Relaxed structures from a DFT study of interstitial Ru in GeTe (R3m)

They can include metastable forms and reference structures, such as a clean host or a free molecule. Learned potentials proposed many of the starting structures, and made any amorphous part.

A periodic cell (Ge25RuTe25, charge +2), relaxed in r2SCAN+rVV10:
51
Lattice="0 0 -10.8076 10.4285 6.0209 -3.6025 0 -12.0418 -3.6025" pbc="T T T"
Ge 8.319 -4.8 -14.453
Ge 10.374 -1.242 -14.452
Ge 6.254 -1.231 -14.408
Ge 10.417 6.003 -14.395
Te 2.08 -5.979 -12.971
Te 6.244 -6 -12.953
Te 4.234 -2.395 -12.951
Te 10.359 1.344 -12.995
Te 0.013 -9.549 -12.863
Te 8.396 -2.382 -12.894
Te 6.279 1.225 -12.946
Te 8.503 4.907 -12.688
Ge 4.096 -7.15 -10.998
Ge 6.258 -3.698 -10.895
Ge 1.974 -3.573 -10.884
Ge 8.312 -0.046 -10.878
Ge 4.144 -0.072 -10.833
Ge 6.195 3.573 -10.85
Te 6.293 -1.238 -9.368
Te 8.358 2.381 -9.356
Te 2.097 -8.393 -9.322
Te 4.271 -4.837 -9.336
Te 8.432 -4.808 -9.323
Te 2.178 -1.248 -9.26
Te 4.162 2.399 -9.334
Ge 0.136 -9.631 -7.375
Ge 6.296 1.094 -7.404
Ge 6.101 -6.092 -7.299
Ge 8.327 -2.534 -7.279
Ge 0.009 -2.442 -7.251
Ge 4.123 -2.443 -7.25
Ge 10.362 1.243 -7.291
Ge 8.307 4.788 -7.346
Ge 2.062 -6.016 -7.206
Ge 2.086 1.197 -7.241
Te 6.166 3.554 -6
Te 6.351 -3.751 -5.788
Te 0.046 -7.183 -5.743
Te 4.2 -7.222 -5.743
Te 2.143 -3.585 -5.694
Te 0.069 0.036 -5.697
Te 4.217 -0.014 -5.721
Te 8.375 0.095 -5.735
Ru 8.108 4.679 -4.579
Ge 2.166 -1.093 -3.779
Ge 4.123 -4.832 -3.676
Ge 8.207 2.305 -3.698
Ge 4.166 2.399 -3.717
Ge 2.014 -8.427 -3.627
Te 2.171 1.249 -2.192
Te 0.059 -2.336 -2.12

A periodic cell (Ge25RuTe25, charge +2, atomic moments summing to 1.6 μB), relaxed in r2SCAN+rVV10:
51
Lattice="0 0 -10.8076 10.4285 6.0209 -3.6025 0 -12.0418 -3.6025" pbc="T T T"
Te 10.397 -3.622 -16.571
Ge 8.306 -4.818 -14.446
Ge 10.377 -1.211 -14.438
Te 2.103 -6.049 -12.963
Te 6.218 -6.022 -12.955
Te 4.181 -2.396 -12.962
Te 8.351 -2.364 -12.917
Te 6.269 1.232 -12.94
Te 8.292 4.774 -12.522
Ge 8.428 -7.174 -11.078
Ge 4.153 -7.176 -10.917
Ge 2.053 -3.618 -10.905
Ge 6.184 -3.609 -10.932
Ge 4.152 -0.008 -10.86
Ge 8.325 -0.044 -10.874
Ge 6.199 3.577 -10.872
Ge 10.418 3.577 -10.842
Te 8.348 -4.805 -9.484
Te 2.098 -8.419 -9.354
Te 0.014 -4.778 -9.355
Te 4.201 -4.793 -9.366
Te 2.067 -1.239 -9.366
Te 6.245 -1.182 -9.36
Te 8.327 2.367 -9.352
Te 4.114 2.366 -9.261
Ge 0.052 -9.643 -7.357
Ge 6.199 -6 -7.254
Ge 8.326 -2.436 -7.302
Ge 10.395 1.136 -7.328
Ge 2.162 1.243 -7.3
Ge 6.295 1.153 -7.309
Ge 2.08 -6.045 -7.227
Ge 4.146 -2.457 -7.238
Te 0.025 -7.232 -5.756
Te 6.305 -3.632 -5.754
Te 8.384 0.007 -5.757
Te 4.211 -7.239 -5.741
Te 2.141 -3.638 -5.713
Te 0.025 0.011 -5.717
Te 4.19 -0.011 -5.747
Te 6.263 3.611 -5.744
Ru 8.395 4.845 -4.359
Ge 2.101 -1.157 -3.754
Ge 2.072 -8.448 -3.655
Ge 4.128 -4.818 -3.673
Ge 4.262 2.454 -3.724
Ge 6.233 -1.204 -3.623
Ge 8.335 2.345 -3.643
Te 0.013 -2.413 -2.278
Te 1.998 1.147 -2.122
Ge 0.084 0.043 -0.086

A periodic cell (Ge25RuTe25, charge +4), relaxed in r2SCAN+rVV10:
51
Lattice="0 0 -10.8076 10.4285 6.0209 -3.6025 0 -12.0418 -3.6025" pbc="T T T"
Te 10.373 -3.631 -16.579
Ge 8.327 -4.817 -14.436
Ge 10.405 -1.203 -14.411
Ge 8.389 2.328 -14.431
Te 2.087 -6.057 -12.964
Te 4.201 -2.397 -12.978
Te 6.306 1.273 -12.995
Te 6.196 -6.042 -12.95
Te 8.361 -2.383 -12.914
Te 8.19 4.726 -12.518
Ge 4.18 -7.137 -10.932
Ge 2.031 -3.624 -10.931
Ge 6.181 -3.617 -10.919
Ge 8.324 -0.059 -10.874
Ge 4.135 -0.019 -10.838
Ge 6.148 3.55 -10.819
Te 8.318 -4.878 -9.499
Te 4.197 -4.787 -9.376
Te 2.05 -1.248 -9.375
Te 6.23 -1.194 -9.365
Te 8.296 2.36 -9.351
Te 2.087 -8.431 -9.329
Te 0.024 -4.782 -9.349
Te 4.076 2.348 -9.244
Ge 8.482 4.89 -7.626
Ge 0.074 -9.613 -7.337
Ge 8.306 -2.46 -7.327
Ge 10.395 1.133 -7.314
Ge 6.345 1.152 -7.334
Ge 2.189 1.258 -7.286
Ge 2.105 -6.016 -7.216
Ge 6.212 -5.947 -7.224
Ge -0.001 -2.426 -7.232
Ge 4.167 -2.436 -7.21
Te 10.368 3.616 -5.894
Te 0.032 -7.213 -5.77
Te 4.256 -7.223 -5.792
Te 8.385 0.001 -5.773
Te 6.278 3.615 -5.764
Te 2.125 -3.616 -5.712
Te 6.299 -3.616 -5.745
Te 0.013 0.005 -5.72
Te 4.175 -0.007 -5.726
Ru 8.412 4.855 -4.33
Ge 4.423 2.547 -3.876
Ge 4.114 -4.815 -3.668
Ge 2.146 -1.158 -3.738
Ge 2.056 -8.462 -3.629
Ge 6.274 -1.196 -3.608
Te 1.819 1.045 -1.989
Ge 0.074 0.036 -0.041

A periodic cell (Ge25RuTe25), relaxed in r2SCAN+rVV10:
51
Lattice="0 0 -10.8076 10.4285 6.0209 -3.6025 0 -12.0418 -3.6025" pbc="T T T"
Te 8.37 -7.085 -16.325
Ge 8.288 -4.781 -14.451
Ge 10.383 -1.264 -14.506
Te 6.334 1.308 -12.975
Te 4.17 -9.606 -12.915
Te 0.005 -9.521 -12.862
Te 2.095 -5.972 -12.929
Te 6.24 -5.976 -12.933
Te 4.215 -2.358 -12.94
Te 8.369 -2.361 -12.917
Ge 4.089 -7.166 -10.935
Ge 6.199 -3.679 -10.923
Ge 2.108 -3.63 -10.919
Ge 8.316 -0.047 -10.893
Ge 6.198 3.546 -10.894
Ge 10.413 3.575 -10.851
Ge 4.121 -0.036 -10.849
Te 6.078 -8.477 -9.42
Te 0.002 -4.691 -9.405
Te 6.28 -1.195 -9.383
Te 0.037 -12 -9.306
Te 2.082 -8.361 -9.312
Te 4.207 -4.769 -9.33
Te 8.384 -4.799 -9.322
Te 2.122 -1.166 -9.295
Te 8.359 2.387 -9.345
Ge 0.042 -9.692 -7.3
Ge 4.139 -9.638 -7.282
Ge 6.323 -6.154 -7.258
Ge 4.121 -2.415 -7.277
Ge 6.223 1.145 -7.344
Ge 2.061 1.169 -7.286
Ge 10.41 1.166 -7.337
Ge 8.361 4.672 -7.292
Ge 2.107 -6.074 -7.245
Ge 8.304 -2.49 -7.206
Te 0.045 -7.202 -5.764
Te 2.102 -10.791 -5.696
Te 4.18 -7.221 -5.698
Te 2.125 -3.562 -5.719
Te 4.193 0.038 -5.749
Te 8.38 0.136 -5.715
Te 6.284 -3.506 -5.649
Ru 8.349 4.491 -4.752
Ge 2.115 -1.129 -3.768
Ge 2.057 -8.465 -3.673
Ge 4.155 -4.858 -3.656
Ge 6.243 -1.301 -3.707
Ge 8.337 2.278 -3.715
Ge 10.309 5.953 -3.612
Te 0.207 -2.452 -2.232

A periodic cell (Ge25RuTe25, atomic moments summing to 1.6 μB), relaxed in r2SCAN+rVV10:
51
Lattice="0 0 -10.8076 10.4285 6.0209 -3.6025 0 -12.0418 -3.6025" pbc="T T T"
Ge 10.395 -1.229 -14.477
Ge 8.31 -4.806 -14.441
Ge 10.375 5.983 -14.383
Te 2.096 -5.999 -12.971
Te 4.218 -2.386 -12.968
Te 0.015 -9.58 -12.901
Te 6.243 -6.004 -12.946
Te 8.384 -2.374 -12.928
Te 6.275 1.242 -12.94
Te 8.437 4.867 -12.682
Ge 4.097 -7.194 -10.943
Ge 2.069 -3.636 -10.862
Ge 6.22 -3.648 -10.92
Ge 4.127 -0.025 -10.877
Ge 8.307 -0.013 -10.876
Ge 6.19 3.572 -10.895
Ge 10.426 3.576 -10.839
Te 2.099 -8.409 -9.351
Te 8.4 -4.704 -9.381
Te 6.282 -1.212 -9.368
Te 0.044 -4.764 -9.335
Te 4.258 -4.824 -9.323
Te 2.144 -1.228 -9.302
Te 4.172 2.402 -9.328
Te 8.357 2.382 -9.342
Ge 0.055 -9.651 -7.326
Ge 6.24 -6.08 -7.256
Ge 2.059 -6.025 -7.276
Ge 4.142 -2.431 -7.275
Ge 8.319 -2.421 -7.261
Ge 6.254 1.12 -7.339
Ge 2.067 1.189 -7.284
Ge 10.382 1.189 -7.318
Ge 8.326 4.797 -7.285
Te 0.048 -7.202 -5.762
Te 6.079 3.504 -5.838
Te 4.22 -7.234 -5.73
Te 2.143 -3.603 -5.725
Te 6.329 -3.611 -5.734
Te 0.058 0.029 -5.704
Te 4.199 -0.008 -5.745
Te 8.382 0.074 -5.72
Ru 8.197 4.714 -4.753
Ge 2.048 -8.455 -3.666
Ge 4.148 -4.849 -3.676
Ge 6.238 -1.234 -3.672
Ge 2.097 -1.147 -3.726
Ge 4.144 2.389 -3.671
Ge 8.29 2.405 -3.662
Te 0.134 -2.426 -2.172
Te 2.095 1.206 -2.103

A periodic cell (Ge25RuTe25, charge -2), relaxed in r2SCAN+rVV10:
51
Lattice="0 0 -10.8076 10.4285 6.0209 -3.6025 0 -12.0418 -3.6025" pbc="T T T"
Te 10.42 -3.602 -16.517
Ge 8.342 -4.881 -14.495
Ge 10.335 -1.189 -14.502
Te 2.089 -6.033 -12.946
Te 6.267 -6.031 -12.924
Te 4.179 -2.427 -12.903
Te 8.353 -2.419 -12.942
Te 6.261 1.198 -12.939
Te 8.341 4.814 -12.847
Ge 4.265 -7.218 -11.026
Ge 4.116 -0.076 -10.912
Ge 8.286 0.013 -10.934
Ge 6.306 3.637 -10.94
Ge 10.372 3.642 -10.892
Ge 2.072 -3.634 -10.838
Ge 6.229 -3.617 -10.841
Te 4.13 2.381 -9.425
Te 1.958 -8.406 -9.253
Te 0.044 -4.816 -9.283
Te 4.205 -4.823 -9.3
Te 8.366 -4.797 -9.306
Te 2.093 -1.221 -9.313
Te 6.249 -1.196 -9.343
Te 10.419 -1.193 -9.3
Te 8.338 2.416 -9.32
Te 10.404 6.005 -9.263
Ge 6.311 1.276 -7.42
Ge 0.01 -9.648 -7.261
Ge 4.141 -2.497 -7.3
Ge 8.436 4.869 -7.325
Ge 2.037 -6.046 -7.248
Ge 6.225 -6.04 -7.229
Ge 8.318 -2.414 -7.234
Ge 2.137 1.232 -7.244
Ge 10.413 1.178 -7.241
Ru 4.379 2.529 -6.604
Te 4.167 -7.222 -5.734
Te 2.088 -3.603 -5.739
Te 6.28 -3.578 -5.678
Te 4.13 -0.124 -5.652
Te 8.354 0.033 -5.699
Te 6.512 3.754 -5.54
Ge 4.173 2.408 -3.962
Ge 1.994 -8.442 -3.705
Ge 4.156 -4.877 -3.729
Ge 2.075 -1.192 -3.659
Ge 6.212 -1.237 -3.644
Ge 8.314 2.387 -3.626
Te 0.028 -2.403 -2.103
Te 2.038 1.176 -2.05
Ge 0.056 0.028 -0.171

A periodic cell (Ge25RuTe25, charge -1, atomic moments summing to 0.8 μB), relaxed in r2SCAN+rVV10:
51
Lattice="0 0 -10.8076 10.4285 6.0209 -3.6025 0 -12.0418 -3.6025" pbc="T T T"
Te 8.392 -7.135 -16.302
Ge 8.288 -4.796 -14.456
Ge 10.396 -1.257 -14.499
Te 4.216 -2.364 -12.952
Te 4.176 -9.617 -12.918
Te 0.021 -9.542 -12.866
Te 2.098 -5.974 -12.936
Te 6.242 -5.983 -12.929
Te 8.373 -2.364 -12.922
Te 6.287 1.284 -12.914
Ge 4.09 -7.189 -10.933
Ge 2.106 -3.651 -10.887
Ge 6.215 -3.659 -10.933
Ge 4.133 -0.02 -10.884
Ge 8.299 -0.027 -10.892
Ge 6.174 3.548 -10.932
Ge 10.42 3.565 -10.855
Te 6.051 -8.513 -9.407
Te 6.285 -1.202 -9.365
Te 0.049 -12.005 -9.308
Te 2.093 -8.385 -9.323
Te 4.244 -4.795 -9.323
Te 0.061 -4.741 -9.337
Te 8.387 -4.73 -9.336
Te 2.128 -1.182 -9.299
Te 8.359 2.394 -9.334
Ge 0.029 -9.673 -7.304
Ge 2.074 -6.063 -7.295
Ge 6.353 -6.128 -7.274
Ge 4.123 -2.411 -7.29
Ge 6.235 1.142 -7.332
Ge 2.05 1.164 -7.315
Ge 10.392 1.18 -7.332
Ge 8.338 4.724 -7.3
Ge 4.127 -9.655 -7.248
Ge 10.3 -6.093 -7.211
Ge 8.308 -2.429 -7.226
Te 0.047 -7.204 -5.768
Te 2.086 -10.811 -5.663
Te 4.207 -7.225 -5.706
Te 2.134 -3.576 -5.722
Te 6.308 -3.502 -5.657
Te 4.197 0.02 -5.742
Te 8.382 0.102 -5.711
Ru 8.295 4.566 -4.808
Ge 2.098 -1.146 -3.752
Ge 2.064 -8.469 -3.685
Ge 4.151 -4.867 -3.667
Ge 6.228 -1.282 -3.727
Ge 8.324 2.356 -3.695
Te 0.199 -2.45 -2.197

A periodic cell (Ge25RuTe25, charge +1, atomic moments summing to 0.8 μB), relaxed in r2SCAN+rVV10:
51
Lattice="0 0 -10.8076 10.4285 6.0209 -3.6025 0 -12.0418 -3.6025" pbc="T T T"
Te 10.426 -3.515 -16.487
Te 8.406 -7.095 -16.309
Ge 10.382 -1.245 -14.486
Ge 8.305 -4.783 -14.438
Te 2.099 -5.985 -12.953
Te 4.226 -2.371 -12.957
Te 6.314 1.275 -12.986
Te 10.409 1.324 -13.002
Te 4.162 -9.617 -12.927
Te 6.239 -5.984 -12.946
Te 8.38 -2.363 -12.918
Ge 4.081 -7.163 -10.946
Ge 6.197 -3.678 -10.916
Ge 2.069 -3.619 -10.902
Ge 8.311 -0.042 -10.878
Ge 6.208 3.558 -10.875
Ge 4.125 -0.045 -10.844
Ge 10.423 3.579 -10.842
Te 6.119 -8.487 -9.466
Te 6.269 -1.206 -9.379
Te 8.357 2.385 -9.352
Te 0.051 -12.002 -9.306
Te 2.08 -8.374 -9.33
Te 4.212 -4.787 -9.334
Te 8.387 -4.8 -9.339
Te 2.125 -1.198 -9.303
Ge 0.053 -9.689 -7.306
Ge 4.154 -9.633 -7.302
Ge 4.129 -2.428 -7.262
Ge 6.246 1.128 -7.348
Ge 2.078 1.18 -7.271
Ge 10.405 1.183 -7.328
Ge 8.347 4.719 -7.294
Ge 2.09 -6.063 -7.229
Ge 6.24 -6.111 -7.216
Ge 10.383 -6.04 -7.195
Ge 8.31 -2.497 -7.247
Te 0.036 -7.202 -5.759
Te 2.117 -10.808 -5.744
Te 4.186 -7.221 -5.706
Te 2.128 -3.577 -5.716
Te 6.299 -3.588 -5.707
Te 4.19 0.026 -5.743
Te 8.381 0.125 -5.724
Ru 8.297 4.543 -4.68
Ge 2.126 -1.127 -3.771
Ge 2.05 -8.446 -3.662
Ge 4.155 -4.845 -3.666
Ge 6.263 -1.275 -3.663
Ge 8.307 2.282 -3.708
Te 0.16 -2.424 -2.206

A periodic cell (Ge25RuTe25, charge +1, atomic moments summing to 2.3 μB), relaxed in r2SCAN+rVV10:
51
Lattice="0 0 -10.8076 10.4285 6.0209 -3.6025 0 -12.0418 -3.6025" pbc="T T T"
Te 8.369 -7.207 -16.189
Ge 8.293 -4.798 -14.451
Ge 10.383 -1.226 -14.468
Te 0.005 -9.603 -12.951
Te 2.111 -6.01 -12.966
Te 6.255 -6.008 -12.95
Te 4.206 -2.384 -12.969
Te 8.379 -2.354 -12.916
Te 6.272 1.244 -12.947
Ge 4.108 -7.215 -10.922
Ge 2.068 -3.64 -10.892
Ge 6.192 -3.627 -10.943
Ge 4.144 -0.017 -10.871
Ge 8.315 -0.028 -10.877
Ge 6.197 3.569 -10.9
Ge 10.423 3.557 -10.851
Te 8.367 -4.741 -9.434
Te 6.281 -1.193 -9.363
Te 8.356 2.394 -9.35
Te 2.092 -8.416 -9.344
Te 0.044 -4.77 -9.342
Te 4.236 -4.811 -9.341
Te 2.121 -1.221 -9.346
Te 4.158 2.396 -9.293
Ge 8.408 4.849 -7.363
Ge 0.048 -9.655 -7.344
Ge 2.067 -6.041 -7.262
Ge 6.201 -6.028 -7.254
Ge 4.136 -2.445 -7.264
Ge 8.312 -2.424 -7.288
Ge 6.239 1.137 -7.314
Ge 10.385 1.15 -7.339
Ge 2.093 1.203 -7.298
Te 0.044 -7.213 -5.762
Te 6.17 3.561 -5.787
Te 4.215 -7.239 -5.74
Te 2.155 -3.615 -5.714
Te 6.32 -3.603 -5.736
Te 0.048 0.024 -5.713
Te 4.19 -0.007 -5.741
Te 8.381 0.047 -5.734
Ru 8.284 4.765 -4.493
Ge 2.063 -8.454 -3.668
Ge 4.139 -4.836 -3.672
Ge 2.091 -1.16 -3.744
Ge 6.235 -1.226 -3.661
Ge 8.319 2.348 -3.655
Ge 4.169 2.402 -3.692
Ge 10.412 6.003 -3.617
Te 0.083 -2.433 -2.228
Te 2.054 1.183 -2.093

A periodic cell (Ge25RuTe25, charge +3, atomic moments summing to 0.8 μB), relaxed in r2SCAN+rVV10:
51
Lattice="0 0 -10.8076 10.4285 6.0209 -3.6025 0 -12.0418 -3.6025" pbc="T T T"
Te 10.36 -3.636 -16.556
Ge 8.315 -4.812 -14.433
Ge 6.283 -1.201 -14.42
Ge 10.405 -1.213 -14.414
Ge 8.381 2.335 -14.439
Te 2.072 -6.059 -12.956
Te 4.197 -2.398 -12.986
Te 6.292 1.258 -12.976
Te 6.189 -6.037 -12.939
Te 8.357 -2.382 -12.901
Te 8.278 4.776 -12.519
Ge 4.175 -7.152 -10.938
Ge 2.03 -3.63 -10.919
Ge 6.172 -3.628 -10.923
Ge 8.31 -0.055 -10.871
Ge 6.203 3.578 -10.87
Ge 4.128 -0.017 -10.831
Ge 10.425 3.584 -10.835
Te 8.327 -4.871 -9.501
Te 4.186 -4.796 -9.373
Te 2.038 -1.26 -9.354
Te 6.221 -1.205 -9.356
Te 2.083 -8.433 -9.333
Te 0.02 -4.792 -9.342
Te 4.096 2.358 -9.263
Te 8.3 2.355 -9.34
Ge 8.482 4.892 -7.615
Ge 0.085 -9.626 -7.339
Ge 8.303 -2.457 -7.316
Ge 10.379 1.131 -7.318
Ge 6.333 1.157 -7.339
Ge 2.196 1.262 -7.307
Ge 2.106 -6.007 -7.218
Ge 6.215 -5.955 -7.233
Ge 4.159 -2.43 -7.212
Te 10.376 3.622 -5.896
Te 0.027 -7.217 -5.778
Te 4.243 -7.227 -5.775
Te 8.373 -0.005 -5.77
Te 6.264 3.608 -5.755
Te 2.124 -3.619 -5.702
Te 6.292 -3.618 -5.738
Te 0.015 0.005 -5.73
Te 4.172 -0.007 -5.73
Ru 8.417 4.86 -4.364
Ge 4.412 2.541 -3.858
Ge 4.112 -4.828 -3.669
Ge 2.139 -1.142 -3.739
Ge 2.054 -8.47 -3.624
Te 1.863 1.071 -2.013
Ge 0.077 0.039 -0.038

A periodic cell (Ge25RuTe25, charge +1, atomic moments summing to 0.8 μB), relaxed in r2SCAN+rVV10:
51
Lattice="0 0 -10.8076 10.4285 6.0209 -3.6025 0 -12.0418 -3.6025" pbc="T T T"
Ge 8.325 -4.874 -14.552
Te 8.493 -2.452 -13.079
Te 0.04 -9.63 -12.959
Te 2.105 -6.006 -12.991
Te 6.304 -5.954 -12.959
Te 4.082 -2.454 -12.978
Te 10.385 1.181 -12.97
Te 6.291 1.322 -13.044
Te 8.375 4.833 -13
Ru 6.307 -1.221 -11.966
Ge 0.052 -7.168 -10.983
Ge 4.167 -7.229 -10.873
Ge 8.299 -7.242 -10.888
Ge 2.087 -3.612 -10.889
Ge 6.223 -3.619 -10.872
Ge 10.414 -3.633 -10.91
Ge 6.221 3.591 -10.898
Ge 10.412 3.589 -10.921
Ge 4.168 -0.056 -10.837
Ge 8.277 -0.039 -10.731
Te 2.12 -8.404 -9.399
Te 6.276 -8.388 -9.354
Te 8.339 -4.751 -9.395
Te 4.206 2.397 -9.38
Te 8.293 2.447 -9.353
Te 4.176 -4.784 -9.343
Te 2.094 -1.22 -9.319
Te 6.284 -1.163 -9.063
Ge 4.118 -9.653 -7.339
Ge 2.056 -6.031 -7.313
Ge 6.231 -6.023 -7.29
Ge 4.12 -2.447 -7.257
Ge 2.081 1.168 -7.285
Ge 8.345 -2.438 -7.245
Ge 6.233 1.217 -7.243
Te 0.001 -7.274 -5.752
Te 4.152 -7.192 -5.795
Te 2.066 -3.619 -5.755
Te 6.264 -3.645 -5.755
Te 0.018 -0.03 -5.784
Te 4.142 0.025 -5.751
Te 8.391 0.033 -5.742
Ge 8.407 2.402 -3.759
Ge 2.055 -8.46 -3.68
Ge 4.197 -4.865 -3.732
Ge 0.008 -4.809 -3.688
Ge 2.051 -1.153 -3.724
Ge 6.323 -1.206 -3.714
Te 0.008 -2.382 -2.173
Te 2.147 1.224 -2.152
Ge 0.01 -0.027 -0.053

A periodic cell (Ge25RuTe25), relaxed in r2SCAN+rVV10:
51
Lattice="0 0 -10.8076 10.4285 6.0209 -3.6025 0 -12.0418 -3.6025" pbc="T T T"
Te 8.402 -7.153 -16.432
Ge 6.152 -8.433 -14.592
Ge 8.287 -4.857 -14.534
Ge 10.384 -1.236 -14.453
Te 0.08 -9.601 -12.881
Te 2.146 -6.03 -12.867
Te 6.322 -5.989 -12.907
Te 4.19 -2.36 -12.858
Te 8.408 -2.41 -12.872
Te 6.269 1.21 -12.859
Ge 6.142 -3.688 -10.978
Ge 4.055 -0.068 -10.987
Ge 8.274 -0.071 -10.981
Ge 2.013 -10.875 -10.924
Ge 4.072 -7.288 -10.934
Ge 2.042 -3.689 -10.88
Ge 10.312 -3.658 -10.89
Te 8.357 2.429 -9.617
Te 0.058 -12.001 -9.277
Te 2.174 -8.422 -9.294
Te 4.237 -4.766 -9.284
Te 2.136 -1.18 -9.295
Te 6.347 -1.136 -9.25
Te 0.092 -4.802 -9.222
Te 8.373 -4.719 -9.237
Te 4.289 2.453 -9.242
Te 6.293 -8.372 -9.122
Ge 6.147 1.136 -7.515
Ge 10.425 1.183 -7.512
Ge 0.021 -2.401 -7.401
Ge 8.289 4.768 -7.395
Ge 2.026 -6.043 -7.341
Ge 10.323 -6.014 -7.278
Ge 8.246 -2.459 -7.331
Ge 4.107 -2.439 -7.347
Ge 6.21 -6.042 -7.246
Ru 8.271 2.282 -7.003
Te 0.07 -7.18 -5.708
Te 4.207 -7.161 -5.666
Te 2.158 -3.576 -5.681
Te 6.31 -3.556 -5.707
Te 4.358 0.095 -5.737
Te 8.399 -0.021 -5.454
Ge 1.965 -8.473 -3.756
Ge 8.204 2.312 -3.751
Ge 4.082 -4.891 -3.669
Ge 1.948 -1.286 -3.734
Ge 6.205 -1.2 -3.726
Ge 4.124 2.372 -3.714
Te 0.023 -2.394 -2.075
Te 2.143 1.202 -2.068

A periodic cell (Ge25RuTe25), relaxed in r2SCAN+rVV10:
51
Lattice="0 0 -10.8076 10.4285 6.0209 -3.6025 0 -12.0418 -3.6025" pbc="T T T"
Ge 8.341 -4.856 -14.496
Ge 10.413 -1.214 -14.516
Te 4.195 -9.384 -13.097
Te 0.09 -9.615 -12.982
Te 2.057 -5.981 -12.992
Te 6.287 -6.014 -13.027
Te 4.188 -2.438 -12.962
Te 8.381 -2.428 -12.981
Te 6.319 1.232 -12.994
Te 8.394 4.821 -13.012
Ge 6.262 -3.661 -10.96
Ge 8.373 0.016 -10.962
Ge 4.316 0.097 -10.961
Ge 6.331 3.635 -11.011
Ge 4.145 -7.225 -10.883
Ge 2.159 -3.642 -10.924
Te 2.121 -8.449 -9.41
Te 6.199 -8.433 -9.362
Te 8.368 -4.884 -9.386
Te 0.035 -4.811 -9.4
Te 4.23 -4.785 -9.366
Te 6.394 -1.28 -9.447
Te 8.249 2.357 -9.359
Te 2.067 -1.229 -9.303
Te 10.384 5.958 -9.267
Ru 4.289 0.235 -8.458
Ge 8.439 4.828 -7.416
Ge 0.012 -9.689 -7.279
Ge 4.213 -9.601 -7.342
Ge 2.074 -6.021 -7.314
Ge 6.257 -6.04 -7.292
Ge 8.346 -2.45 -7.304
Ge 2.175 1.136 -7.318
Ge 0.008 -2.398 -7.249
Ge 4.128 -2.402 -7.238
Ge 6.238 1.211 -7.195
Te 2.086 -10.832 -5.76
Te 0.017 -7.217 -5.825
Te 4.185 -7.218 -5.79
Te 6.292 -3.621 -5.77
Te 8.329 -0.068 -5.772
Te 2.05 -3.649 -5.693
Te 4.194 -0.056 -5.578
Ge 2.034 -8.399 -3.792
Ge 0.003 -4.815 -3.753
Ge 0.052 -11.99 -3.735
Ge 4.143 -4.791 -3.691
Ge 2.047 -1.235 -3.679
Ge 6.301 -1.234 -3.679
Ge 8.385 2.424 -3.73
Te 0.012 -2.422 -2.191

A periodic cell (Ge25RuTe25, charge -1, atomic moments summing to 0.8 μB), relaxed in r2SCAN+rVV10:
51
Lattice="0 0 -10.8076 10.4285 6.0209 -3.6025 0 -12.0418 -3.6025" pbc="T T T"
Ge 8.344 -4.858 -14.504
Ge 10.338 -1.2 -14.495
Te 0.005 -9.624 -12.905
Te 2.126 -6.044 -12.93
Te 6.285 -6.016 -12.923
Te 4.187 -2.425 -12.894
Te 8.356 -2.408 -12.938
Te 6.26 1.203 -12.927
Te 8.344 4.814 -12.85
Ge 4.299 -7.195 -11.042
Ge 4.123 -0.07 -10.912
Ge 8.289 0.015 -10.925
Ge 6.298 3.632 -10.946
Ge 10.394 3.633 -10.9
Ge 2.068 -3.641 -10.846
Ge 6.223 -3.612 -10.842
Ru 4.328 -9.538 -10.265
Te 4.131 2.382 -9.454
Te 0.047 -4.805 -9.287
Te 4.205 -4.814 -9.31
Te 8.366 -4.804 -9.311
Te 2.1 -1.211 -9.306
Te 6.263 -1.158 -9.324
Te 10.423 -1.187 -9.294
Te 8.36 2.426 -9.317
Te 1.968 -8.416 -9.236
Ge 6.349 1.298 -7.431
Ge 4.134 -2.49 -7.294
Ge 2.063 1.189 -7.268
Ge 8.415 4.856 -7.325
Ge -0.001 -9.652 -7.248
Ge 2.035 -6.046 -7.234
Ge 6.215 -6.036 -7.215
Ge 8.315 -2.418 -7.241
Ge 10.413 1.169 -7.241
Te 4.171 -7.224 -5.721
Te 2.097 -3.602 -5.735
Te 6.293 -3.579 -5.681
Te 0.004 0.001 -5.662
Te 8.363 0.025 -5.708
Te 4.127 -0.111 -5.638
Te 6.48 3.74 -5.581
Ge 4.12 2.377 -3.959
Ge 2.002 -8.442 -3.708
Ge 4.157 -4.875 -3.719
Ge 2.067 -1.199 -3.646
Ge 6.209 -1.237 -3.628
Ge 8.31 2.374 -3.615
Te 0.023 -2.401 -2.106
Te 2.038 1.175 -2.05
Ge 0.035 0.016 -0.168

A periodic cell (Ge25RuTe25, charge -1, atomic moments summing to 0.8 μB), relaxed in r2SCAN+rVV10:
51
Lattice="0 0 -10.8076 10.4285 6.0209 -3.6025 0 -12.0418 -3.6025" pbc="T T T"
Ge 8.327 -4.845 -14.479
Ge 10.384 -1.238 -14.508
Te 6.322 1.226 -12.994
Te 0.072 -9.633 -12.851
Te 2.178 -6.009 -12.893
Te 6.297 -6.024 -12.916
Te 4.244 -2.404 -12.946
Te 8.4 -2.38 -12.92
Te 8.424 4.85 -12.937
Ru 4.05 2.326 -11.402
Ge 6.211 3.571 -11.033
Ge 4.122 -7.197 -10.891
Ge 2.033 -3.652 -10.863
Ge 6.206 -3.667 -10.911
Ge 10.382 -3.61 -10.94
Ge 4.108 -0.057 -10.884
Ge 8.33 -0.02 -10.864
Ge 10.405 3.595 -10.883
Te 2.13 -8.384 -9.319
Te 0.057 -4.774 -9.292
Te 8.417 -4.789 -9.294
Te 4.244 -4.726 -9.266
Te 6.324 -1.149 -9.289
Te 8.371 2.424 -9.314
Te 2.137 -1.167 -9.247
Te 4.24 2.432 -8.813
Ge 6.277 -6.111 -7.385
Ge 2.027 -6.04 -7.366
Ge 2.077 1.186 -7.368
Ge 8.396 4.833 -7.364
Ge 4.136 -2.452 -7.303
Ge 8.289 -2.457 -7.265
Ge 6.268 1.128 -7.291
Ge 10.365 1.167 -7.311
Te 4.239 -7.201 -5.793
Te 0.061 -7.187 -5.735
Te 2.152 -3.602 -5.721
Te 6.335 -3.613 -5.686
Te 4.249 -0.01 -5.717
Te 8.472 -0.004 -5.664
Te 6.359 3.657 -5.69
Te 0.013 -0.009 -5.617
Ge 6.222 -1.274 -3.763
Ge 4.19 2.402 -3.806
Ge 8.292 2.445 -3.779
Ge 2.015 -8.472 -3.671
Ge 4.158 -4.842 -3.669
Ge 2.076 -1.27 -3.737
Ge 10.399 5.985 -3.697
Te 2.142 1.221 -2.273
Te 0.075 -2.384 -2.089
